Relaxed structures: Y2SiS

Films of Y2SiS were cut with (001), (100), (110) or (101) faces. Each has the bulk's composition, and bare surfaces. Indices refer to the conventional cell of the ordered crystal (I41/amd). On the cubic axes of the simpler crystal in which Si and S aren't told apart, (001) is of the type {100}, (100) is of the type {100}, (110) is of the type {110} and (101) is of the type {210}. The in-plane lattice was held at the bulk's, and all atoms relaxed.

Y2SiS (I41/amd), relaxed in r2SCAN+SOC:
{"group": "I4_1/amd", "origin": 2, "cell": {"a": 5.705, "c": 11.446}, "sites": [["S", "4a", 0, 0.25, 0.875], ["Si", "4b", 0, 0.25, 0.375], ["Y", "8e", 0, 0.25, 0.1249]]}

The (001) surface of Y2SiS (I41/amd), 11.3 Å film, relaxed in r2SCAN:
16
Lattice="5.7042 0 0 0 5.7042 0 0 0 21.4934" pbc="T T F"
Si 2.852 0 6.353
S 0 2.852 6.448
Y 0 0 6.534
Y 2.852 2.852 6.564
Si 0 0 9.339
Y 2.852 0 9.281
Y 0 2.852 9.321
S 2.852 2.852 9.307
Y 0 0 12.172
S 2.852 0 12.187
Si 0 2.852 12.154
Y 2.852 2.852 12.212
Y 2.852 0 14.929
S 0 0 15.045
Y 0 2.852 14.959
Si 2.852 2.852 15.14

The (001) surface of Y2SiS (I41/amd), 11.3 Å film, relaxed in PBEsol:
16
Lattice="5.6218 0 0 0 5.6218 0 0 0 21.4934" pbc="T T F"
Si 2.811 0 6.422
S 0 2.811 6.492
Y 0 0 6.59
Y 2.811 2.811 6.647
Y 2.811 0 9.334
Y 0 2.811 9.319
S 2.811 2.811 9.339
Si 0 0 9.369
Si 0 2.811 12.124
Y 0 0 12.175
S 2.811 0 12.154
Y 2.811 2.811 12.16
Y 2.811 0 14.846
Y 0 2.811 14.903
S 0 0 15.001
Si 2.811 2.811 15.071

The (001) surface of Y2SiS (I41/amd), 11.3 Å film, relaxed in r2SCAN+SOC:
16
Lattice="5.705 0 0 0 5.705 0 0 0 21.4934" pbc="T T F"
Si 2.852 0 6.353
S 0 2.852 6.448
Y 0 0 6.534
Y 2.852 2.852 6.564
Si 0 0 9.339
Y 2.852 0 9.281
Y 0 2.852 9.321
S 2.852 2.852 9.307
Y 0 0 12.172
S 2.852 0 12.186
Si 0 2.852 12.154
Y 2.852 2.852 12.212
Y 2.852 0 14.929
S 0 0 15.045
Y 0 2.852 14.959
Si 2.852 2.852 15.14

The (100) surface of Y2SiS (I41/amd), 11.2 Å film, relaxed in r2SCAN:
32
Lattice="5.7042 0 0 0 11.4464 0 0 0 21.4327" pbc="T T F"
Si 0 2.873 6.335
Si 2.852 11.435 6.335
S 2.852 5.768 6.408
S 0 8.54 6.408
Y 2.852 2.894 6.518
Y 0 11.414 6.518
Y 0 5.713 6.578
Y 2.852 8.595 6.578
Y 0 2.868 9.238
Y 2.852 11.44 9.238
S 0 0.001 9.285
S 2.852 2.861 9.285
Si 0 5.723 9.337
Y 2.852 5.73 9.304
Y 0 8.578 9.304
Si 2.852 8.585 9.337
Y 0 0.006 12.129
Si 2.852 0 12.096
Si 0 2.862 12.096
Y 2.852 2.855 12.129
S 2.852 5.724 12.148
S 0 8.584 12.148
Y 0 5.716 12.195
Y 2.852 8.592 12.195
Y 0 2.871 14.855
Y 2.852 5.691 14.915
Y 0 8.617 14.915
Y 2.852 11.436 14.855
S 0 0.045 15.025
S 2.852 2.817 15.025
Si 0 5.712 15.098
Si 2.852 8.596 15.098

The (100) surface of Y2SiS (I41/amd), 11.2 Å film, relaxed in PBEsol:
32
Lattice="5.6218 0 0 0 11.2529 0 0 0 21.4327" pbc="T T F"
Si 2.811 0.01 6.372
Si 0 2.803 6.372
S 2.811 5.662 6.451
S 0 8.404 6.451
Y 2.811 2.879 6.597
Y 0 5.642 6.63
Y 2.811 8.424 6.63
Y 0 11.187 6.597
S 0 -0.001 9.309
Y 2.811 0.013 9.257
Y 0 2.8 9.257
S 2.811 2.814 9.309
Y 2.811 5.609 9.328
Y 0 8.457 9.328
Si 0 5.628 9.366
Si 2.811 8.438 9.366
Si 2.811 0.002 12.066
Si 0 2.811 12.066
Y 2.811 2.83 12.105
S 2.811 5.625 12.124
S 0 8.441 12.124
Y 0 11.236 12.105
Y 0 5.64 12.176
Y 2.811 8.426 12.176
Y 2.811 0.015 14.803
Y 0 2.798 14.803
Y 2.811 5.561 14.835
Y 0 8.505 14.835
S 0 0.035 14.982
S 2.811 2.778 14.982
Si 0 5.637 15.061
Si 2.811 8.429 15.061

The (100) surface of Y2SiS (I41/amd), 11.2 Å film, relaxed in r2SCAN+SOC:
32
Lattice="5.705 0 0 0 11.4454 0 0 0 21.4327" pbc="T T F"
Si 0 2.873 6.335
Si 2.852 11.434 6.335
S 2.852 5.768 6.409
S 0 8.539 6.409
Y 2.852 2.894 6.519
Y 0 11.413 6.519
Y 0 5.713 6.579
Y 2.852 8.594 6.579
Y 0 2.868 9.238
Y 2.852 11.438 9.238
S 0 0.001 9.285
S 2.852 2.861 9.285
Si 0 5.722 9.337
Y 2.852 5.729 9.304
Y 0 8.578 9.304
Si 2.852 8.584 9.337
Y 0 0.006 12.128
Si 2.852 0 12.095
Si 0 2.862 12.095
Y 2.852 2.855 12.128
S 2.852 5.724 12.148
S 0 8.583 12.148
Y 0 5.716 12.195
Y 2.852 8.591 12.195
Y 0 2.871 14.854
Y 2.852 5.69 14.914
Y 0 8.616 14.914
Y 2.852 11.436 14.854
S 0 0.045 15.024
S 2.852 2.816 15.024
Si 0 5.711 15.098
Si 2.852 8.596 15.098

The (110) surface of Y2SiS (I41/amd), 9.9 Å film, relaxed in r2SCAN:
20
Lattice="7.0017 -0.0085 0 -2.3465 6.5968 0 0 0 20.9504" pbc="T T F"
Si 3.501 -0.004 6.279
S -1.173 3.298 6.5
Y 1.099 1.689 6.624
Y 3.556 4.899 6.624
Y 4.659 1.629 8.406
S 2.328 3.294 8.447
Y -0.004 4.96 8.406
Si 0 0 8.468
S 3.501 -0.004 10.475
Y 1.183 1.633 10.475
Si -1.173 3.298 10.475
Y 3.472 4.955 10.475
S 0 0 12.503
Y 4.653 1.633 12.545
Si 2.328 3.294 12.483
Y 0.002 4.955 12.545
Y 1.103 1.694 14.326
Y 3.552 4.894 14.326
S -1.173 3.298 14.451
Si 3.501 -0.004 14.672

The (110) surface of Y2SiS (I41/amd), 9.9 Å film, relaxed in PBEsol:
20
Lattice="6.8891 -0.0003 0 -2.3012 6.4934 0 0 0 20.9504" pbc="T T F"
Si 3.445 0 6.324
S -1.151 3.247 6.539
Y 1.072 1.701 6.675
Y 3.516 4.792 6.675
Y 4.567 1.616 8.448
Y 0.021 4.877 8.448
Si 0 0 8.493
S 2.294 3.247 8.496
S 3.445 0 10.475
Y 1.188 1.594 10.475
Si -1.151 3.247 10.475
Y 3.4 4.899 10.475
S 0 0 12.454
Y 4.593 1.597 12.502
Si 2.294 3.247 12.457
Y -0.005 4.896 12.502
Y 1.049 1.668 14.275
Y 3.539 4.825 14.275
S -1.151 3.247 14.412
Si 3.445 0 14.627

The (110) surface of Y2SiS (I41/amd), 9.9 Å film, relaxed in r2SCAN+SOC:
20
Lattice="7.0016 -0.0078 0 -2.3458 6.597 0 0 0 20.9504" pbc="T T F"
Si 3.501 -0.004 6.279
S -1.173 3.298 6.5
Y 1.099 1.689 6.624
Y 3.557 4.9 6.624
Y 4.659 1.629 8.406
S 2.328 3.295 8.447
Y -0.003 4.96 8.406
Si 0 0 8.468
S 3.501 -0.004 10.475
Y 1.183 1.634 10.475
Si -1.173 3.298 10.475
Y 3.472 4.956 10.475
S 0 0 12.503
Y 4.653 1.634 12.545
Si 2.328 3.295 12.483
Y 0.002 4.956 12.545
Y 1.103 1.694 14.326
Y 3.553 4.895 14.326
S -1.173 3.298 14.451
Si 3.501 -0.004 14.671

The (101) surface of Y2SiS (I41/amd), 10.1 Å film, relaxed in r2SCAN:
16
Lattice="7.0017 0.0054 0 -2.3276 5.2077 0 0 0 21.8008" pbc="T T F"
Si 3.457 4.669 6.333
Y 4.496 2.009 6.584
S 2.357 1.053 7.77
Y 1.281 3.697 7.83
S -1.139 2.615 8.88
Y 4.653 5.204 8.881
Y 3.495 1.562 10.314
Si 2.369 4.183 10.324
Si 1.128 0.504 11.477
Y 0.003 3.125 11.487
S 4.637 2.072 12.92
Y 3.519 4.697 12.92
Y 2.216 0.991 13.971
S 1.141 3.634 14.031
Y -0.998 2.678 15.216
Si 0.041 0.018 15.468

The (101) surface of Y2SiS (I41/amd), 10.1 Å film, relaxed in PBEsol:
16
Lattice="6.8891 0.0002 0 -2.294 5.1325 0 0 0 21.8008" pbc="T T F"
Si 3.4 4.598 6.395
Y 4.429 1.98 6.66
S 2.303 1.029 7.788
Y 1.218 3.623 7.876
S -1.136 2.571 8.931
Y 4.585 5.128 8.918
Y 3.462 1.547 10.306
Si 2.319 4.115 10.335
Si 1.119 0.5 11.466
Y -0.024 3.068 11.495
S 4.574 2.044 12.87
Y 3.448 4.62 12.883
Y 2.22 0.992 13.925
S 1.135 3.586 14.013
Y -0.991 2.636 15.14
Si 0.038 0.017 15.406

The (101) surface of Y2SiS (I41/amd), 10.1 Å film, relaxed in r2SCAN+SOC:
16
Lattice="7.0016 0.0049 0 -2.3279 5.2084 0 0 0 21.8008" pbc="T T F"
Si 3.456 4.669 6.333
Y 4.496 2.009 6.584
S 2.357 1.053 7.77
Y 1.281 3.697 7.83
S -1.139 2.615 8.88
Y 4.652 5.204 8.881
Y 3.495 1.562 10.314
Si 2.369 4.183 10.324
Si 1.128 0.504 11.477
Y 0.003 3.126 11.487
S 4.637 2.072 12.92
Y 3.519 4.697 12.92
Y 2.216 0.99 13.971
S 1.141 3.634 14.031
Y -0.998 2.678 15.216
Si 0.041 0.018 15.468
